Computed properties of RuCu2Pd (P4/mmm)

This crystal was built from RuIr2Pd (P4/mmm) by replacing Ir by Cu.

Method
Structure relaxed by r2SCAN in our DFT code. Relaxed separately: PBEsol (our DFT code).

Computing times, on virtual CPUs of a shared AMD EPYC server
Method | k-points | One run
r2SCAN (our DFT code) | 14×14×5 | 30 s on 1 CPU
PBEsol (our DFT code) | 14×14×5 | 19 s on 1 CPU
MS2 (GPAW) | 14×14×5 | not given
HSE06 (our DFT code) | 11×11×4 | 47 s on 2 CPUs
One run is the wall time to compute the 4-atom cell from scratch, at fixed geometry with those k-points, plus any analysis of its bands, orbitals and charges, which differs between methods.

The plasma energy is the unscreened one, from the bands' slopes on the Fermi surface, which was sampled on a fine grid of its own, and not on the k-mesh. It is not the plasmon's energy, which is shifted by transitions between bands. Among metals that have been measured, Drude fits to optical data mostly come within 10% of such values for simple and noble metals. They are up to about 40% lower for transition metals and their compounds, and lower still for strongly correlated ones. The mean over directions is a root mean square, and can be far from the value in any one direction: here the values in the basal plane and along c differ by a factor of up to 1.7. The resistivity is only the part that phonons cause in a perfect, ordered crystal, by the Boltzmann equation with harmonic phonons and no thermal expansion. In tests, half of 74 compounds measured 1.1 to 2 times r2SCAN's value, or 1.2 to 2.1 times PBEsol's, in part from their defects. A quarter measured more, carbides often several times as much, and a few about a third less than was computed. The mean over directions is the inverse of the mean conductivity, and is near a polycrystal's value.

Structure
data_RuCu2Pd
_symmetry_space_group_name_H-M 'P4/mmm'
_symmetry_Int_Tables_number 123
_cell_length_a 2.625
_cell_length_b 2.625
_cell_length_c 7.521
_cell_angle_alpha 90
_cell_angle_beta 90
_cell_angle_gamma 90
loop_
_atom_site_label
_atom_site_fract_x
_atom_site_fract_y
_atom_site_fract_z
Ru1 0 0 0
Pd1 0 0 0.5
Cu1 0.5 0.5 0.2479

Properties
Property | r2SCAN | PBEsol
Formation energy (eV/atom) | 0.164 | 0.170
Volume per atom (Å³) | 12.95 | 12.75
Resistivity from phonons at 300 K (mean over directions), in μΩ cm | n/a | 20.5
Drude plasma energy (mean over directions), in eV | 6.06 | 6.05

It has no band gap in r2SCAN. It has none in HSE06 either.

Stability
At 0 K, r2SCAN finds an imaginary vibration in a supercell of 288 atoms, which may only come from too few k-points, though PBEsol finds no imaginary vibration in a supercell of 200 atoms. In r2SCAN it is unstable against its elements.